Crystal record: LuCoSn (Pnma)

The starting structure is Materials Project mp-1102047.

Method
VASP relaxed the atoms and the lattice in PBE, with PBE PAW potentials (Co, Sn_d, Lu_3), a 520 eV cutoff, Gaussian smearing of 0.1 eV and 4×6×4 k-points along the computed cell's own vectors. The spins are collinear and spin–orbit coupling is left out, so no moment has an orbital part. An atom's moment is the part within a sphere round it, so the atoms' moments needn't add up to the cell's.

Computing times, on virtual CPUs of a shared server
Method | k-points | Work | Runs | Total CPU time
PBE (VASP) | 4×6×4 | 1 cell of 12 atoms, relaxed | 6 | 11 h
A total includes any relaxation, mostly from another method's geometry, and further runs for band edges, spin states, other properties or references, whose cells and meshes can differ.

The PBE formation energy is against the pure elements, each relaxed by the same method, and has no fitted corrections. In a test on known compounds, such values lay typically 0.05 eV per atom from measured enthalpies, and over 0.18 in one case of ten. It doesn't show whether the crystal is stable against other compounds.

Structure
The crystal is orthorhombic (Pnma). Its 12-atom cell in extended XYZ format, in Å:
12
Lattice="6.7986 0 0 0 4.3787 0 0 0 7.7299" pbc="T T T"
Co 1.557 1.095 0.787
Co 4.957 1.095 3.078
Co 5.241 3.284 6.943
Co 1.842 3.284 4.652
Sn 2.226 1.095 3.29
Sn 5.626 1.095 0.574
Sn 4.572 3.284 4.439
Sn 1.173 3.284 7.155
Lu 6.672 1.095 5.333
Lu 3.273 1.095 6.261
Lu 0.126 3.284 2.396
Lu 3.526 3.284 1.468

Spin moments in μB, in the same order of atoms:
PBE: 0.00 0.00 0.00 0.00 0.00 0.00 0.00 0.00 0.00 0.00 0.00 0.00

Results
Net spin moment of the 12-atom cell: PBE gives 0.00 μB
Formation energy: PBE gives −0.475 eV/atom
Volume: PBE gives 19.18 Å³ per atom

In PBE the state given has no atom with a moment of 0.1 μB or more, and no gap or one of under 0.1 eV. Its spins started with sizes of 2.5 μB on Co. The crystal was first relaxed from a start with parallel spins, and two other patterns of signs were then tried at that geometry. Both ended with much the same moments as the first. An order that wasn't tried may lie lower. The relaxation kept the symmetry of the atoms and their starting spins. Any distortions of under 0.02 Å were then averaged out.